Magnetic moments of Ti2Co3Pt3 (P63/mmc)

The starting structure is that of TiPt3 (P63/mmc), with the Pt on one of its sites replaced by Co.

Method
VASP relaxed the atoms and the lattice in PBE, with PBE PAW potentials (Ti_pv, Co, Pt), a 520 eV cutoff, Gaussian smearing of 0.1 eV and 6×6×3 k-points along the computed cell's own vectors. The spins are collinear and spin–orbit coupling is left out, so no moment has an orbital part. An atom's moment is the part within a sphere round it, so the atoms' moments needn't add up to the cell's. In a test, such moments on V to Ni lay typically 0.2 to 0.4 μB from measured ordered moments. In a test, a search of spin orders like the one below ended with antiparallel spins for three in four known antiferromagnets, and with parallel ones for seven in eight ferromagnets.

Computing times, on virtual CPUs of a shared Intel Xeon server
Method | k-points | Work | Runs | Total CPU time
PBE (VASP) | 6×6×3 | 1 cell of 16 atoms, relaxed | 4 | 1.8 h
A total includes any relaxation, mostly from another method's geometry, and further runs for band edges, spin states, other properties or references, whose cells and meshes can differ.

The PBE formation energy is against the pure elements, each relaxed by the same method, and has no fitted corrections. In a test on known compounds, such values lay typically 0.05 eV per atom from measured enthalpies, and over 0.18 in one case of ten. It doesn't show whether the crystal is stable against other compounds.

Structure
The crystal is hexagonal (P63/mmc). Its 16-atom cell in POSCAR format:
Ti2Co3Pt3
1.0
5.4058 0 0
-2.7029 4.6815 0
0 0 8.6826
Ti Co Pt
4 6 6
Direct
0 0 0
0 0 0.5
0.6667 0.3333 0.75
0.3333 0.6667 0.25
0.5 0 0
0 0.5 0
0.5 0.5 0
0.5 0 0.5
0 0.5 0.5
0.5 0.5 0.5
0.6613 0.8306 0.75
0.1694 0.8306 0.75
0.1694 0.3387 0.75
0.3387 0.1694 0.25
0.8306 0.1694 0.25
0.8306 0.6613 0.25

Spin moments in μB, in the same order of atoms:
PBE: −0.35 −0.35 −0.41 −0.41 1.23 1.23 1.23 1.23 1.23 1.23 0.08 0.08 0.08 0.08 0.08 0.08

Results
Net spin moment of the 16-atom cell: PBE gives 5.92 μB
Formation energy: PBE gives −0.565 eV/atom
Volume: PBE gives 13.73 Å³ per atom

In PBE the state given has antiparallel spins that don't cancel, and no gap or one of under 0.1 eV. Its spins started with sizes of 2.5 μB on Co. The crystal was first relaxed from a start with parallel spins, and two other patterns of signs were then tried at that geometry. The first state is the one given. The nearest other had antiparallel spins that cancel, and lay 57 meV per atom of Co above it. An order that wasn't tried may lie lower. The relaxation kept the symmetry of the atoms and their starting spins. Any distortions of under 0.02 Å were then averaged out.